Relaxed structures: LiBa2RuO6

In LiBa2RuO6, one Li atom in 4 was replaced by Ni, Cu or Ag. All runs used one cell of 40 atoms, in which the atoms and the lattice relaxed.

LiBa2RuO6 (Fm-3m), spin-polarized, relaxed in r2SCAN:
{"group": "Fm-3m", "cell": {"a": 8.061}, "sites": [["Ba", "8c", 0.25, 0.25, 0.25], ["Li", "4a", 0, 0, 0], ["O", "24e", 0, 0, 0.266], ["Ru", "4b", 0, 0, 0.5]]}

LiBa2RuO6 (Fm-3m), spin-polarized, relaxed in PBEsol (doubtful):
{"group": "Fm-3m", "cell": {"a": 7.981}, "sites": [["Ba", "8c", 0.25, 0.25, 0.25], ["Li", "4a", 0, 0, 0], ["O", "24e", 0, 0, 0.2641], ["Ru", "4b", 0, 0, 0.5]]}

LiBa2RuO6 (Fm-3m), spin-polarized, relaxed in HSE06:
{"group": "Fm-3m", "cell": {"a": 8.046}, "sites": [["Ba", "8c", 0.25, 0.25, 0.25], ["Li", "4a", 0, 0, 0], ["O", "24e", 0, 0, 0.2681], ["Ru", "4b", 0, 0, 0.5]]}

Ni substituting for Li in LiBa2RuO6 (Fm-3m), 1 in 4, spin-polarized, relaxed in r2SCAN:
{"group": "Pm-3m", "cell": {"a": 8.045}, "sites": [["Ba", "8g", 0.2504, 0.2504, 0.2504], ["Li", "3c", 0, 0.5, 0.5], ["Ni", "1a", 0, 0, 0], ["O", "6e", 0, 0, 0.2577], ["O", "6f", 0.2657, 0.5, 0.5], ["O", "12h", 0, 0.2337, 0.5], ["Ru", "1b", 0.5, 0.5, 0.5], ["Ru", "3d", 0, 0, 0.5]]}

Ni substituting for Li in LiBa2RuO6 (Fm-3m), 1 in 4, spin-polarized, relaxed in PBEsol (doubtful):
{"group": "Pm-3m", "cell": {"a": 7.963}, "sites": [["Ba", "8g", 0.2511, 0.2511, 0.2511], ["Li", "3c", 0, 0.5, 0.5], ["Ni", "1a", 0, 0, 0], ["O", "6e", 0, 0, 0.256], ["O", "6f", 0.2634, 0.5, 0.5], ["O", "12h", 0, 0.2358, 0.5], ["Ru", "1b", 0.5, 0.5, 0.5], ["Ru", "3d", 0, 0, 0.5]]}

Ni substituting for Li in LiBa2RuO6 (Fm-3m), 1 in 4, spin-polarized, relaxed in HSE06:
{"group": "Pm-3m", "cell": {"a": 8.053}, "sites": [["Ba", "8g", 0.2455, 0.2455, 0.2455], ["Li", "3c", 0, 0.5, 0.5], ["Ni", "1a", 0, 0, 0], ["O", "6e", 0, 0, 0.2583], ["O", "6f", 0.2724, 0.5, 0.5], ["O", "12h", 0, 0.2317, 0.5], ["Ru", "1b", 0.5, 0.5, 0.5], ["Ru", "3d", 0, 0, 0.5]]}

Cu substituting for Li in LiBa2RuO6 (Fm-3m), 1 in 4, spin-polarized, relaxed in r2SCAN:
{"group": "Pm-3m", "cell": {"a": 8.052}, "sites": [["Ba", "8g", 0.2501, 0.2501, 0.2501], ["Cu", "1a", 0, 0, 0], ["Li", "3c", 0, 0.5, 0.5], ["O", "6e", 0, 0, 0.2561], ["O", "6f", 0.266, 0.5, 0.5], ["O", "12h", 0, 0.2333, 0.5], ["Ru", "1b", 0.5, 0.5, 0.5], ["Ru", "3d", 0, 0, 0.5]]}

Cu substituting for Li in LiBa2RuO6 (Fm-3m), 1 in 4, spin-polarized, relaxed in PBEsol (doubtful):
{"group": "Pm-3m", "cell": {"a": 7.981}, "sites": [["Ba", "8g", 0.251, 0.251, 0.251], ["Cu", "1a", 0, 0, 0], ["Li", "3c", 0, 0.5, 0.5], ["O", "6e", 0, 0, 0.2587], ["O", "6f", 0.2638, 0.5, 0.5], ["O", "12h", 0, 0.2355, 0.5], ["Ru", "1b", 0.5, 0.5, 0.5], ["Ru", "3d", 0, 0, 0.5]]}

Ag substituting for Li in LiBa2RuO6 (Fm-3m), 1 in 4, spin-polarized, relaxed in r2SCAN:
{"group": "Pm-3m", "cell": {"a": 8.128}, "sites": [["Ag", "1a", 0, 0, 0], ["Ba", "8g", 0.2524, 0.2524, 0.2524], ["Li", "3c", 0, 0.5, 0.5], ["O", "6e", 0, 0, 0.2654], ["O", "6f", 0.2666, 0.5, 0.5], ["O", "12h", 0, 0.2323, 0.5], ["Ru", "1b", 0.5, 0.5, 0.5], ["Ru", "3d", 0, 0, 0.5]]}

Ag substituting for Li in LiBa2RuO6 (Fm-3m), 1 in 4, spin-polarized, relaxed in PBEsol (doubtful):
{"group": "Pm-3m", "cell": {"a": 8.057}, "sites": [["Ag", "1a", 0, 0, 0], ["Ba", "8g", 0.253, 0.253, 0.253], ["Li", "3c", 0, 0.5, 0.5], ["O", "6e", 0, 0, 0.2661], ["O", "6f", 0.265, 0.5, 0.5], ["O", "12h", 0, 0.2343, 0.5], ["Ru", "1b", 0.5, 0.5, 0.5], ["Ru", "3d", 0, 0, 0.5]]}
